Relaxed structures: ZnSiN2

Biaxial strain was applied to ZnSiN2 in the (0001) plane. Positive strain is tensile. Indices refer to the conventional cell of the ordered crystal (R-3m). The atoms and the rest of the lattice relaxed, so that the only stress is the imposed one.

ZnSiN2 (R-3m), -1.6% biaxial strain in the (0001) plane, relaxed in PBEsol (Quantum ESPRESSO):
{"group": "R-3m", "cell": {"a": 2.773, "c": 14.977}, "sites": [["N", "6c", 0, 0, 0.2656], ["Si", "3a", 0, 0, 0], ["Zn", "3b", 0, 0, 0.5]]}

ZnSiN2 (R-3m), -1.6% biaxial strain in the (0001) plane, relaxed in PBE (VASP):
{"group": "R-3m", "cell": {"a": 2.798, "c": 15.181}, "sites": [["N", "6c", 0, 0, 0.2664], ["Si", "3a", 0, 0, 0], ["Zn", "3b", 0, 0, 0.5]]}

ZnSiN2 (R-3m), -0.8% biaxial strain in the (0001) plane, relaxed in PBEsol (Quantum ESPRESSO):
{"group": "R-3m", "cell": {"a": 2.796, "c": 14.929}, "sites": [["N", "6c", 0, 0, 0.2655], ["Si", "3a", 0, 0, 0], ["Zn", "3b", 0, 0, 0.5]]}

ZnSiN2 (R-3m), -0.8% biaxial strain in the (0001) plane, relaxed in PBE (VASP):
{"group": "R-3m", "cell": {"a": 2.821, "c": 15.136}, "sites": [["N", "6c", 0, 0, 0.2663], ["Si", "3a", 0, 0, 0], ["Zn", "3b", 0, 0, 0.5]]}

ZnSiN2 (R-3m), +0.8% biaxial strain in the (0001) plane, relaxed in PBEsol (Quantum ESPRESSO):
{"group": "R-3m", "cell": {"a": 2.841, "c": 14.834}, "sites": [["N", "6c", 0, 0, 0.2655], ["Si", "3a", 0, 0, 0], ["Zn", "3b", 0, 0, 0.5]]}

ZnSiN2 (R-3m), +0.8% biaxial strain in the (0001) plane, relaxed in PBE (VASP):
{"group": "R-3m", "cell": {"a": 2.866, "c": 15.046}, "sites": [["N", "6c", 0, 0, 0.2663], ["Si", "3a", 0, 0, 0], ["Zn", "3b", 0, 0, 0.5]]}

ZnSiN2 (R-3m), +1.6% biaxial strain in the (0001) plane, relaxed in PBEsol (Quantum ESPRESSO):
{"group": "C2/m", "cell": {"a": 4.959, "b": 2.863, "c": 5.198, "beta": 108.53}, "sites": [["N", "4i", 0.2345, 0.5, 0.2037], ["Si", "2a", 0, 0, 0], ["Zn", "2d", 0, 0.5, 0.5]]}

ZnSiN2 (R-3m), +1.6% biaxial strain in the (0001) plane, relaxed in PBE (VASP):
{"group": "R-3m", "cell": {"a": 2.889, "c": 15.001}, "sites": [["N", "6c", 0, 0, 0.2662], ["Si", "3a", 0, 0, 0], ["Zn", "3b", 0, 0, 0.5]]}

ZnSiN2 (R-3m), +1.6% biaxial strain in the (0001) plane, other dimensions held, relaxed in PBEsol (Quantum ESPRESSO):
{"group": "R-3m", "cell": {"a": 2.863, "c": 14.882}, "sites": [["N", "6c", 0, 0, 0.2656], ["Si", "3a", 0, 0, 0], ["Zn", "3b", 0, 0, 0.5]]}

ZnSiN2 (R-3m), +1.6% biaxial strain in the (0001) plane, other dimensions held, relaxed in PBE (VASP):
{"group": "R-3m", "cell": {"a": 2.889, "c": 15.091}, "sites": [["N", "6c", 0, 0, 0.2664], ["Si", "3a", 0, 0, 0], ["Zn", "3b", 0, 0, 0.5]]}
